Relaxed structures: EuSiCO

In EuSiCO, every Eu atom was replaced by Sr or Ba. Each began in the structure of EuSiCO, and the atoms and the lattice relaxed within its symmetry.

EuSiCO (P3m1), spin-polarized, unstable to distortion according to a learned potential, relaxed in LDA (VASP):
{"group": "P3m1", "cell": {"a": 3.632, "c": 5.376}, "sites": [["C", "1a", 0, 0, 0.3255], ["Eu", "1b", "1/3", "2/3", 0.4912], ["O", "1b", "1/3", "2/3", 0.9312], ["Si", "1a", 0, 0, 0.0021]]}

SrSiCO (P3m1), unstable to distortion according to a learned potential, relaxed in LDA (VASP):
{"group": "P3m1", "cell": {"a": 3.54, "c": 6.106}, "sites": [["C", "1a", 0, 0, 0.3], ["O", "1b", "1/3", "2/3", 0.9232], ["Si", "1a", 0, 0, 0.0186], ["Sr", "1b", "1/3", "2/3", 0.5082]]}

BaSiCO (P3m1), unstable to distortion according to a learned potential, relaxed in LDA (VASP):
{"group": "P3m1", "cell": {"a": 3.596, "c": 6.281}, "sites": [["Ba", "1b", "1/3", "2/3", 0.5052], ["C", "1a", 0, 0, 0.2908], ["O", "1b", "1/3", "2/3", 0.9387], ["Si", "1a", 0, 0, 0.0154]]}

BaSiCO (P3m1), held on the lattice of EuSiCO, relaxed in LDA (VASP):
{"group": "P3m1", "cell": {"a": 3.631, "c": 5.377}, "sites": [["Ba", "1b", "1/3", "2/3", 0.51], ["C", "1a", 0, 0, 0.2963], ["O", "1b", "1/3", "2/3", 0.9689], ["Si", "1a", 0, 0, 0.9749]]}
